Crystal record: Sn3Ge12C (P3m1)

This crystal was modelled from Sn3Ge12Si (P3m1; itself made from Ge by substitution) by replacing Si by C.

How was it computed?
The geometry is from r2SCAN (VASP, 520 eV cutoff) under symmetry constraints. Single-point runs followed with the hybrid HSE06 (VASP). Values from PBEsol (VASP) follow a separate relaxation.

Computing times, on virtual CPUs of a shared Intel Xeon server
Method | k-points | One run
r2SCAN (VASP) | 8×8×1 | not given
r2SCAN (GPAW) | 8×8×1 | 13 min on 8 CPUs
PBEsol (VASP) | 8×8×1 | not given
SCAN (VASP) | 8×8×1 | not given
SCAN+rVV10 (VASP) | 8×8×1 | not given
HSE06 (VASP) | 8×8×1 | not given
One run is the wall time to compute the 16-atom cell from scratch, at fixed geometry with those k-points, plus any analysis of its bands, orbitals and charges, which differs between methods. HSE06 (VASP) takes its exact exchange from every second k-point along each axis.

A machine-learned potential finds that this structure, once disturbed, distorts and gains at least 26 meV per atom. The formation energy's elemental references include diamond-cubic C. HSE06 tends to make a metal's bands too wide and its moments too large, so a GGA is often nearer to measurement. The density of states is a broadened average over interpolated bands, and can be 20% or more from the value at the Fermi level itself.

Where are the atoms?
The crystal is trigonal (P3m1). Its primitive cell in POSCAR format:
Sn3Ge12C
1.0
4.0516 0 0
-2.0258 3.5088 0
0 0 26.7218
C Ge Sn
1 12 3
Direct
0 0 0.9489
0 0 0.1934
0 0 0.4533
0 0 0.0226
0.3333 0.6667 0.1629
0.6667 0.3333 0.3308
0.6667 0.3333 0.4229
0 0 0.7135
0 0 0.8055
0.3333 0.6667 0.6831
0.6667 0.3333 0.8356
0.6667 0.3333 0.9287
0.3333 0.6667 0.5909
0 0 0.2922
0.3333 0.6667 0.0637
0 0 0.552

What is known of its stability?
At 0 K, the machine-learned potential MACE-MPA-0 finds no imaginary vibration in a supercell of 64 atoms. In r2SCAN it is unstable against its elements.

What does the calculation predict?
Property | Method and value
Formation energy (eV/atom) | r2SCAN gives 0.262, PBEsol gives 0.253
Volume per atom (Å³) | r2SCAN gives 23.74, PBEsol gives 23.56
Density of states within 0.4 eV of E_F (states/eV per atom) | r2SCAN gives 0.12, HSE06 gives 0.07, PBEsol gives 0.16

It has no band gap in r2SCAN. It has none in HSE06 either. Local-orbital BLYP in the program SIESTA disagrees on the volume per atom, giving 26.93 Å³.